Relaxed structures: Zr3O2

The outermost plane of Zr on both faces of a (10-11) film of Zr3O2 was replaced by Ti, Sn or Hf. The film has 25 atoms in its cell. They relaxed, at the in-plane lattice that an earlier step gave it.

A (10-11) film of Zr3O2, about 12 Å thick, relaxed in PBEsol:
25
Lattice="6.161 0 0 -2.4926 4.9498 0 0 0 23.7438" pbc="T T F"
Zr 3.536 0.629 6.699
O 2.771 4.463 6.958
Zr -1.481 3.581 7.371
O 1.571 0.804 7.617
Zr 1.719 2.928 8.07
Zr 5.65 0.784 8.762
O -0.289 2.949 9.131
Zr 2.573 0.229 9.585
O 2.074 4.137 9.993
Zr 3.963 3.021 10.339
Zr 0.873 2.525 11.102
O 2.787 1.408 11.475
Zr 4.788 0.356 11.872
O -1.027 2.59 12.268
Zr -0.785 4.792 12.642
Zr 3.138 2.606 13.404
O 3.366 4.787 13.75
Zr 0.048 2.06 14.159
O 2.059 1.028 14.612
Zr 1.438 4.868 14.982
Zr -1.612 4.353 15.673
O 0.183 3.207 16.127
Zr 2.261 2.363 16.372
O 2.689 4.422 16.785
Zr 5.314 1.525 17.045

A (10-11) film of Zr3O2, about 12 Å thick, relaxed in r2SCAN:
25
Lattice="6.161 0 0 -2.4926 4.9498 0 0 0 23.7438" pbc="T T F"
Zr 3.551 0.642 6.607
O 2.795 4.482 6.887
Zr -1.48 3.565 7.291
O 1.586 0.804 7.572
Zr 1.742 2.937 7.993
Zr 5.641 0.789 8.716
O -0.279 2.957 9.066
Zr 2.574 0.244 9.538
O 2.072 4.132 9.967
Zr 3.974 3.037 10.321
Zr 0.87 2.516 11.088
O 2.793 1.407 11.455
Zr 4.793 0.346 11.872
O -1.03 2.585 12.288
Zr -0.776 4.789 12.656
Zr 3.118 2.606 13.423
O 3.371 4.786 13.777
Zr 0.035 2.067 14.205
O 2.047 1.026 14.678
Zr 1.44 4.878 15.028
Zr -1.633 4.34 15.751
O 0.173 3.195 16.172
Zr 2.273 2.353 16.453
O 2.66 4.414 16.856
Zr 5.294 1.52 17.136

A (10-11) film of Zr3O2, about 12 Å thick, with Ti for the outermost Zr, spin-polarized, relaxed in PBEsol:
25
Lattice="6.161 0 0 -2.4926 4.9498 0 0 0 23.3396" pbc="T T F"
Ti 3.565 0.606 6.693
O 2.719 4.493 6.766
Zr -1.47 3.627 7.176
O 1.626 0.802 7.395
Zr 1.736 2.911 7.855
Zr 5.641 0.796 8.564
O -0.282 2.957 8.925
Zr 2.573 0.219 9.397
O 2.071 4.125 9.788
Zr 3.962 3.021 10.133
Zr 0.875 2.519 10.895
O 2.788 1.41 11.276
Zr 4.789 0.355 11.67
O -1.029 2.59 12.064
Zr -0.781 4.788 12.445
Zr 3.139 2.606 13.207
O 3.377 4.783 13.552
Zr 0.056 2.053 13.942
O 2.048 1.029 14.415
Zr 1.434 4.882 14.775
Zr -1.609 4.33 15.485
O 0.151 3.162 15.945
Zr 2.218 2.381 16.164
Ti 5.315 1.487 16.646
O 2.696 4.481 16.574

A (10-11) film of Zr3O2, about 12 Å thick, with Ti for the outermost Zr, spin-polarized, relaxed in r2SCAN:
25
Lattice="6.161 0 0 -2.4926 4.9498 0 0 0 23.3396" pbc="T T F"
Ti 3.57 0.588 6.588
O 2.737 4.471 6.683
Zr -1.459 3.626 7.096
O 1.631 0.801 7.355
Zr 1.741 2.914 7.799
Zr 5.611 0.796 8.508
O -0.279 2.967 8.86
Zr 2.568 0.245 9.363
O 2.064 4.122 9.762
Zr 3.971 3.044 10.117
Zr 0.871 2.511 10.876
O 2.792 1.413 11.259
Zr 4.791 0.349 11.67
O -1.034 2.589 12.081
Zr -0.772 4.786 12.464
Zr 3.114 2.613 13.222
O 3.383 4.787 13.578
Zr 0.038 2.073 13.977
O 2.038 1.031 14.479
Zr 1.452 4.906 14.831
Zr -1.615 4.327 15.54
O 0.148 3.157 15.985
Zr 2.212 2.372 16.243
O 2.703 4.453 16.657
Ti 5.327 1.472 16.752

A (10-11) film of Zr3O2, about 12 Å thick, with Sn for the outermost Zr, relaxed in PBEsol:
25
Lattice="6.161 0 0 -2.4926 4.9498 0 0 0 23.3396" pbc="T T F"
Sn 3.543 0.557 6.284
O 2.894 4.235 6.785
Zr -1.367 3.647 7.218
O 1.378 0.828 7.582
Zr 1.682 2.889 7.851
Zr 5.576 0.772 8.553
O -0.261 2.964 8.969
Zr 2.568 0.284 9.388
O 2.039 4.153 9.742
Zr 3.951 3.067 10.155
Zr 0.865 2.542 10.881
O 2.755 1.436 11.276
Zr 4.772 0.388 11.67
O -1.031 2.632 12.063
Zr -0.794 4.809 12.458
Zr 3.107 2.642 13.184
O 3.374 4.826 13.598
Zr 0.007 2.097 13.951
O 2.03 1.015 14.37
Zr 1.491 4.92 14.787
Zr -1.559 4.359 15.489
O 0.278 3.376 15.757
Zr 2.14 2.31 16.121
O 2.799 4.187 16.555
Sn 5.367 1.476 17.055

A (10-11) film of Zr3O2, about 12 Å thick, with Sn for the outermost Zr, relaxed in r2SCAN:
25
Lattice="6.161 0 0 -2.4926 4.9498 0 0 0 23.3396" pbc="T T F"
Sn 3.56 0.529 6.183
O 2.891 4.221 6.704
Zr -1.365 3.639 7.148
O 1.38 0.82 7.543
Zr 1.68 2.882 7.793
Zr 5.567 0.775 8.499
O -0.258 2.978 8.919
Zr 2.565 0.303 9.358
O 2.035 4.154 9.715
Zr 3.957 3.087 10.131
Zr 0.857 2.538 10.868
O 2.759 1.449 11.26
Zr 4.771 0.39 11.67
O -1.043 2.637 12.08
Zr -0.786 4.813 12.472
Zr 3.088 2.649 13.208
O 3.375 4.829 13.625
Zr -0.007 2.11 13.982
O 2.017 1.021 14.421
Zr 1.494 4.93 14.84
Zr -1.553 4.357 15.546
O 0.283 3.37 15.797
Zr 2.145 2.304 16.192
O 2.812 4.181 16.636
Sn 5.38 1.446 17.157

A (10-11) film of Zr3O2, about 12 Å thick, with Hf for the outermost Zr, relaxed in PBEsol:
25
Lattice="6.161 0 0 -2.4926 4.9498 0 0 0 23.3396" pbc="T T F"
Hf 3.547 0.641 6.54
O 2.763 4.48 6.738
Zr -1.478 3.587 7.164
O 1.582 0.812 7.397
Zr 1.726 2.932 7.866
Zr 5.656 0.785 8.566
O -0.285 2.946 8.927
Zr 2.574 0.22 9.388
O 2.076 4.131 9.796
Zr 3.964 3.016 10.132
Zr 0.876 2.523 10.903
O 2.789 1.406 11.274
Zr 4.789 0.354 11.67
O -1.027 2.587 12.066
Zr -0.785 4.789 12.437
Zr 3.141 2.602 13.208
O 3.37 4.782 13.544
Zr 0.054 2.053 13.952
O 2.058 1.024 14.412
Zr 1.434 4.864 14.773
Zr -1.62 4.35 15.474
O 0.169 3.203 15.942
Zr 2.254 2.364 16.176
O 2.68 4.438 16.602
Hf 5.297 1.523 16.799

A (10-11) film of Zr3O2, about 12 Å thick, with Hf for the outermost Zr, relaxed in r2SCAN:
25
Lattice="6.161 0 0 -2.4926 4.9498 0 0 0 23.3396" pbc="T T F"
Hf 3.561 0.646 6.454
O 2.783 4.499 6.666
Zr -1.481 3.57 7.084
O 1.604 0.809 7.35
Zr 1.746 2.938 7.793
Zr 5.646 0.788 8.523
O -0.277 2.956 8.86
Zr 2.574 0.236 9.345
O 2.074 4.124 9.771
Zr 3.976 3.035 10.114
Zr 0.871 2.516 10.888
O 2.793 1.408 11.253
Zr 4.792 0.347 11.67
O -1.03 2.585 12.087
Zr -0.777 4.789 12.452
Zr 3.119 2.603 13.226
O 3.376 4.78 13.569
Zr 0.041 2.063 13.995
O 2.046 1.023 14.479
Zr 1.437 4.873 14.816
Zr -1.636 4.337 15.547
O 0.158 3.184 15.99
Zr 2.27 2.356 16.256
O 2.653 4.434 16.673
Hf 5.285 1.514 16.886
